Tetragonal FeV2Si2 from first principles

FeV2Si2 was built from FeTi2Si2 (P4/mbm) by replacing Ti by V.

Method
VASP relaxed the cell in PBEsol, with PBE PAW potentials (Si, V_sv, Fe), a 500 eV cutoff, Gaussian smearing of 0.1 eV. That geometry also served for OFR2 (VASP). A copy was also relaxed with the machine-learned potential PET-OMat-S and r2SCAN (VASP).

Computing times, on virtual CPUs of a shared Intel Xeon server
Method | k-points | One run
PBEsol (VASP) | 5×5×9 | not given
OFR2 (VASP) | 5×5×9 | not given
r2SCAN (VASP) | 5×5×9 | not given
PET-OMat-S | n/a | under 1 s on 1 CPU
PBEsol+DMFT (w2dynamics) | 10×6×6 | 9.9 min on 8 CPUs
One run is the wall time to compute the 10-atom cell from scratch, at fixed geometry with those k-points, plus any analysis of its bands, orbitals and charges, which differs between methods. DMFT's k-points and times are for primitive cells, which can have fewer atoms, and one run covers its bands and all the iterations of its loop.

OFR2 is an orbital-free form of r2SCAN, made for metals, which takes the density's Laplacian in place of the kinetic energy density. The density of states is a broadened average over interpolated bands, and can be 20% or more from the value at the Fermi level itself. The spins were started parallel, and another order may lie lower.

Properties
Property | Method and value
Formation energy (eV/atom) | PBEsol gives −0.490, PET-OMat-S gives −0.429
Spin moment per atom (μB) | PBEsol gives 0.26, OFR2 gives 0.29, r2SCAN gives 0.56
Volume per atom (Å³) | PBEsol gives 12.28, PET-OMat-S gives 12.69
Bulk modulus (GPa) | PET-OMat-S gives 186
Density of states at E_F (states/eV per atom) | PBEsol gives 0.71, OFR2 gives 0.63, r2SCAN gives 0.79

It has no band gap in PBEsol, and the states at the Fermi level are mainly V d and Fe d. Dynamical mean-field theory (PBEsol+DMFT in w2dynamics; U = 6.6 eV and J = 0.82 eV on Fe d; U = 4.9 eV and J = 0.64 eV on V d) describes the paramagnet at 600 K. Such results depend on U and J. The paramagnet is a metal whose quasiparticles are damped, so its mass enhancement is rough. It has a mass enhancement of 2.6 and unscreened d moments of up to 1.1 μB.

Stability
At 0 K, PET-OMat-S finds no imaginary vibration in a supercell of 80 atoms.

Structure
data_FeV2Si2
_symmetry_space_group_name_H-M 'P4/mbm'
_symmetry_Int_Tables_number 127
_cell_length_a 5.999
_cell_length_b 5.999
_cell_length_c 3.412
_cell_angle_alpha 90
_cell_angle_beta 90
_cell_angle_gamma 90
loop_
_atom_site_label
_atom_site_fract_x
_atom_site_fract_y
_atom_site_fract_z
Si1 0.1375 0.3625 0.5
V1 0.3335 0.1665 0
Fe1 0 0 0.5